Trigonal Mg3Zn3S2Se4 from first principles

This crystal was derived from Hg3Zn3S2Se4 (P3m1; itself made from ZnSe by substitution) by replacing Hg by Mg.

How was it computed?
We optimised the atoms and lattice with plane-wave PBEsol in VASP, keeping the symmetry. We then ran TASK (GPAW) on the result. For comparison we relaxed it with the hybrid HSE06 (VASP) and the machine-learned potential PET-MAD-S 1.6.

Computing times, on virtual CPUs of a shared Intel Xeon server
Method | k-points | One run
PBEsol (VASP) | 7×7×1 | not given
TASK (GPAW) | 7×7×1 | 2.7 min on 2 CPUs
SCAN0 (VASP) | 4×4×1 | not given
HSE06 (VASP) | 4×4×1 | not given
PET-MAD-S 1.6 | n/a | under 1 s on 1 CPU
One run is the wall time to compute the 12-atom cell from scratch, at fixed geometry with those k-points, plus any analysis of its bands, orbitals and charges, which differs between methods. Semilocal runs correct the energies, forces and stresses of HSE06 (VASP) for a coarse k-mesh, and a single run's time leaves them out.

The formation energy's elemental references include the S8 molecule. TASK is a meta-GGA for band gaps, whose exchange depends strongly on the kinetic energy density, with LDA correlation. The HSE06 k-mesh is coarse, which can put its gap about 0.1 eV off.

Where are the atoms?
The crystal is trigonal (P3m1). Its primitive cell in extended XYZ format, in Å:
12
Lattice="4.0241 0 0 -2.012 3.4849 0 0 0 19.7312" pbc="T T T"
S 0 2.323 8.916
S 0 2.323 15.654
Zn 0 2.323 0.087
Zn 2.012 1.162 3.33
Zn 0 2.323 6.592
Se 0 2.323 2.538
Se 2.012 1.162 5.784
Se 2.012 1.162 12.24
Se 2.012 1.162 19.011
Mg 2.012 1.162 9.669
Mg 0 2.323 13.209
Mg 2.012 1.162 16.426

What is known of its stability?
At 0 K, PBEsol finds no imaginary vibration at the zone centre.

What does the calculation predict?
Property | PBEsol | HSE06 | PET-MAD-S 1.6 | TASK
Band gap (eV) | 1.71 | 2.85 | n/a | 3.51
Formation energy (eV/atom) | −0.998 | −1.182 | −1.230 | n/a
Volume per atom (Å³) | 23.06 | 23.45 | 23.35 | n/a
Mean static permittivity | 8.5 | n/a | n/a | n/a
Bulk modulus (GPa) | 59 | n/a | 57 | n/a
Harmonic-mean electron mass (m_e) | 0.151 | n/a | n/a | 0.242

In PBEsol the gap is direct; the valence edge is mainly Se p; the conduction edge is mainly Zn s and Se s.